Crystal record: PbSn4S2Te3 (I4/mmm)

The starting structure is that of PbSn4Te5 (I4/mmm), with 2/5 of the Te replaced by S in one ordered arrangement.

We optimised the atoms and lattice with plane-wave r2SCAN in our DFT code, keeping the symmetry. For comparison we relaxed it with the hybrid HSEsol (our DFT code), PBEsol (our DFT code) and the machine-learned potential PET-MAD-S 1.6.

Computing times, on virtual CPUs of a shared AMD EPYC server
Method | k-points | One run
r2SCAN (our DFT code) | 7×7×7 | 2 min on 1 CPU
r2SCAN (VASP) | 7×7×7 | not given
PBEsol (our DFT code) | 7×7×7 | 72 s on 1 CPU
r2SCAN+SOC (our DFT code) | 7×7×7 | 96 s on 4 CPUs
HSE06 (our DFT code) | 7×7×7 | 55 s on 16 CPUs
HSEsol (our DFT code) | 7×7×7 | 52 s on 16 CPUs
PET-MAD-S 1.6 | n/a | under 1 s on 1 CPU
One run is the wall time to compute the 10-atom cell from scratch, at fixed geometry with those k-points, plus any analysis of its bands, orbitals and charges, which differs between methods.

A machine-learned potential finds that this structure, once disturbed, distorts and gains at least 35 meV per atom. The formation energy's elemental references include the S8 molecule. HSEsol is HSE06's screened hybrid on PBEsol in place of PBE.

The crystal is tetragonal (I4/mmm). Its primitive cell in extended XYZ format, in Å:
10
Lattice="0 -4.4051 0 -4.4051 0 0 2.2025 -2.2025 -15.5227" pbc="T T T"
S -2.203 -2.203 -12.372
S 0 -4.405 -3.151
Sn -2.203 -2.203 -3.167
Sn 0 -4.405 -5.907
Sn -2.203 -2.203 -9.616
Sn 0 -4.405 -12.356
Te -2.203 -2.203 0
Te -2.203 -2.203 -6.219
Te 0 -4.405 -9.304
Pb 0 0 0

Property | Method and value
Formation energy (eV/atom) | r2SCAN gives −0.300, PBEsol gives −0.308, PET-MAD-S 1.6 gives −0.323
Volume per atom (Å³) | r2SCAN gives 30.12, HSEsol gives 28.85, PBEsol gives 28.83, PET-MAD-S 1.6 gives 30.29
Highest TO phonon at Γ (cm⁻¹) | PBEsol gives 201, PET-MAD-S 1.6 gives 193

It has no band gap in r2SCAN. It has none in HSEsol either.

The polar vibrations of monochalcogenides of Ge, Sn or Pb are sensitive to the pseudopotential, the basis and, with a narrow gap or none, the k-mesh. Under one functional, two programs can differ on them by tens of cm⁻¹, and even on whether the cell is stable, so a difference between methods needn't come from the functional. At 0 K, PBEsol finds it unstable, with imaginary vibration at the zone centre (down to 95i cm⁻¹).